Relaxed structures: CoNi3Cu4

In CoNi3Cu4, one Cu atom in 16 (site 2 of 3) was replaced by Li, Mg or Cd. All runs used one cell of 32 atoms, in which the atoms and the lattice relaxed.

Li substituting for Cu (site 2 of 3) in CoNi3Cu4 (P4mm), 1 in 16, spin-polarized, relaxed in r2SCAN:
{"group": "I4mm", "cell": {"a": 7.037, "c": 14.23}, "sites": [["Co", "8c", 0.2498, 0.2498, 0.2547], ["Cu", "2a", 0, 0, 0.9975], ["Cu", "4b", 0, 0.5, 0.4976], ["Cu", "8c", 0.2497, 0.2497, 0.4978], ["Cu", "8d", 0, 0.2498, 0.1257], ["Cu", "8d", 0, 0.2509, 0.6263], ["Li", "2a", 0, 0, 0.4973], ["Ni", "2a", 0, 0, 0.2548], ["Ni", "2a", 0, 0, 0.7532], ["Ni", "4b", 0, 0.5, 0.2539], ["Ni", "8d", 0, 0.2499, 0.8723], ["Ni", "8d", 0, 0.2505, 0.3717]]}

Li substituting for Cu (site 2 of 3) in CoNi3Cu4 (P4mm), 1 in 16, spin-polarized, relaxed in PBEsol:
{"group": "I4mm", "cell": {"a": 7.009, "c": 14.117}, "sites": [["Co", "8c", 0.25, 0.25, 0.2551], ["Cu", "2a", 0, 0, 0.9976], ["Cu", "4b", 0, 0.5, 0.4976], ["Cu", "8c", 0.2498, 0.2498, 0.4979], ["Cu", "8d", 0, 0.2498, 0.1268], ["Cu", "8d", 0, 0.2507, 0.6272], ["Li", "2a", 0, 0, 0.4973], ["Ni", "2a", 0, 0, 0.2539], ["Ni", "2a", 0, 0, 0.7524], ["Ni", "4b", 0, 0.5, 0.2531], ["Ni", "8d", 0, 0.2499, 0.8714], ["Ni", "8d", 0, 0.2505, 0.371]]}

Mg substituting for Cu (site 2 of 3) in CoNi3Cu4 (P4mm), 1 in 16, spin-polarized, relaxed in r2SCAN:
{"group": "I4mm", "cell": {"a": 7.072, "c": 14.278}, "sites": [["Co", "8c", 0.2495, 0.2495, 0.2548], ["Cu", "2a", 0, 0, 0.9971], ["Cu", "4b", 0, 0.5, 0.4976], ["Cu", "8c", 0.2451, 0.2451, 0.9977], ["Cu", "8d", 0, 0.2486, 0.1266], ["Cu", "8d", 0, 0.2544, 0.6278], ["Mg", "2a", 0, 0, 0.4972], ["Ni", "2a", 0, 0, 0.2558], ["Ni", "2a", 0, 0, 0.7524], ["Ni", "4b", 0, 0.5, 0.2535], ["Ni", "8d", 0, 0.2491, 0.8712], ["Ni", "8d", 0, 0.2541, 0.3707]]}

Mg substituting for Cu (site 2 of 3) in CoNi3Cu4 (P4mm), 1 in 16, spin-polarized, relaxed in PBEsol:
{"group": "I4mm", "cell": {"a": 7.043, "c": 14.175}, "sites": [["Co", "8c", 0.2498, 0.2498, 0.2551], ["Cu", "2a", 0, 0, 0.9972], ["Cu", "4b", 0, 0.5, 0.4976], ["Cu", "8c", 0.245, 0.245, 0.9978], ["Cu", "8d", 0, 0.2488, 0.1276], ["Cu", "8d", 0, 0.254, 0.6287], ["Mg", "2a", 0, 0, 0.4971], ["Ni", "2a", 0, 0, 0.2548], ["Ni", "2a", 0, 0, 0.752], ["Ni", "4b", 0, 0.5, 0.2529], ["Ni", "8d", 0, 0.2492, 0.8703], ["Ni", "8d", 0, 0.2539, 0.3699]]}

Cd substituting for Cu (site 2 of 3) in CoNi3Cu4 (P4mm), 1 in 16, spin-polarized, relaxed in r2SCAN:
{"group": "I4mm", "cell": {"a": 7.091, "c": 14.33}, "sites": [["Cd", "2a", 0, 0, 0.4988], ["Co", "8c", 0.2496, 0.2496, 0.2549], ["Cu", "2a", 0, 0, 0.9968], ["Cu", "4b", 0, 0.5, 0.4974], ["Cu", "8c", 0.2422, 0.2422, 0.9975], ["Cu", "8d", 0, 0.248, 0.1269], ["Cu", "8d", 0, 0.257, 0.6291], ["Ni", "2a", 0, 0, 0.2553], ["Ni", "2a", 0, 0, 0.7527], ["Ni", "4b", 0, 0.5, 0.2535], ["Ni", "8d", 0, 0.2489, 0.8706], ["Ni", "8d", 0, 0.2559, 0.3696]]}

Cd substituting for Cu (site 2 of 3) in CoNi3Cu4 (P4mm), 1 in 16, spin-polarized, relaxed in PBEsol:
{"group": "I4mm", "cell": {"a": 7.062, "c": 14.218}, "sites": [["Cd", "2a", 0, 0, 0.4986], ["Co", "8c", 0.2497, 0.2497, 0.2552], ["Cu", "2a", 0, 0, 0.997], ["Cu", "4b", 0, 0.5, 0.4975], ["Cu", "8c", 0.2424, 0.2424, 0.9977], ["Cu", "8d", 0, 0.2482, 0.1279], ["Cu", "8d", 0, 0.2563, 0.6299], ["Ni", "2a", 0, 0, 0.2544], ["Ni", "2a", 0, 0, 0.7521], ["Ni", "4b", 0, 0.5, 0.2529], ["Ni", "8d", 0, 0.2489, 0.8698], ["Ni", "8d", 0, 0.2556, 0.3688]]}
